Relaxed structures: Sr2Ga3Al

In Sr2Ga3Al, one Ga atom in 12 (site 2 of 3) was replaced by Si or Sn. All runs used one cell of 24 atoms, in which the atoms and the lattice relaxed.

Sr2Ga3Al (P-6m2), relaxed in r2SCAN (VASP):
{"group": "P-6m2", "cell": {"a": 4.338, "c": 9.654}, "sites": [["Al", "1f", "2/3", "1/3", 0.5], ["Ga", "1a", 0, 0, 0], ["Ga", "1b", 0, 0, 0.5], ["Ga", "1e", "2/3", "1/3", 0], ["Sr", "2h", "1/3", "2/3", 0.2477]]}

Sr2Ga3Al (P-6m2), relaxed in PBEsol (VASP):
{"group": "P-6m2", "cell": {"a": 4.317, "c": 9.486}, "sites": [["Al", "1d", "1/3", "2/3", 0.5], ["Ga", "1a", 0, 0, 0], ["Ga", "1b", 0, 0, 0.5], ["Ga", "1c", "1/3", "2/3", 0], ["Sr", "2i", "2/3", "1/3", 0.2481]]}

Si substituting for Ga (site 2 of 3) in Sr2Ga3Al (P-6m2), 1 in 12, relaxed in r2SCAN (VASP):
{"group": "P-6m2", "cell": {"a": 8.652, "c": 9.62}, "sites": [["Al", "1f", "2/3", "1/3", 0.5], ["Al", "3k", 0.1667, 0.3333, 0.5], ["Ga", "1a", 0, 0, 0], ["Ga", "1e", "2/3", "1/3", 0], ["Ga", "3j", 0.1667, 0.3334, 0], ["Ga", "3j", 0.5002, 0.0004, 0], ["Ga", "3k", 0.5008, 0.0015, 0.5], ["Si", "1b", 0, 0, 0.5], ["Sr", "2h", "1/3", "2/3", 0.2476], ["Sr", "6n", 0.3325, 0.1663, 0.2488]]}

Si substituting for Ga (site 2 of 3) in Sr2Ga3Al (P-6m2), 1 in 12, relaxed in PBEsol (VASP):
{"group": "P-6m2", "cell": {"a": 8.615, "c": 9.438}, "sites": [["Al", "1f", "2/3", "1/3", 0.5], ["Al", "3k", 0.1666, 0.3332, 0.5], ["Ga", "1a", 0, 0, 0], ["Ga", "1e", "2/3", "1/3", 0], ["Ga", "3j", "1/6", 0.3333, 0], ["Ga", "3j", 0.5002, 0.0005, 0], ["Ga", "3k", 0.5007, 0.0014, 0.5], ["Si", "1b", 0, 0, 0.5], ["Sr", "2h", "1/3", "2/3", 0.2477], ["Sr", "6n", 0.3321, 0.1661, 0.2491]]}

Sn substituting for Ga (site 2 of 3) in Sr2Ga3Al (P-6m2), 1 in 12, relaxed in r2SCAN (VASP):
{"group": "P-6m2", "cell": {"a": 8.742, "c": 9.635}, "sites": [["Al", "1f", "2/3", "1/3", 0.5], ["Al", "3k", 0.175, 0.35, 0.5], ["Ga", "1a", 0, 0, 0], ["Ga", "1e", "2/3", "1/3", 0], ["Ga", "3j", 0.1664, 0.3327, 0], ["Ga", "3j", 0.5001, 0.0001, 0], ["Ga", "3k", 0.5018, 0.0036, 0.5], ["Sn", "1b", 0, 0, 0.5], ["Sr", "2h", "1/3", "2/3", 0.2429], ["Sr", "6n", 0.3358, 0.1679, 0.2467]]}

Sn substituting for Ga (site 2 of 3) in Sr2Ga3Al (P-6m2), 1 in 12, relaxed in PBEsol (VASP):
{"group": "P-6m2", "cell": {"a": 8.701, "c": 9.459}, "sites": [["Al", "1f", "2/3", "1/3", 0.5], ["Al", "3k", 0.1749, 0.3499, 0.5], ["Ga", "1a", 0, 0, 0], ["Ga", "1e", "2/3", "1/3", 0], ["Ga", "3j", 0.1664, 0.3327, 0], ["Ga", "3j", 0.5001, 0.0001, 0], ["Ga", "3k", 0.5019, 0.0039, 0.5], ["Sn", "1b", 0, 0, 0.5], ["Sr", "2h", "1/3", "2/3", 0.2433], ["Sr", "6n", 0.3358, 0.1679, 0.247]]}
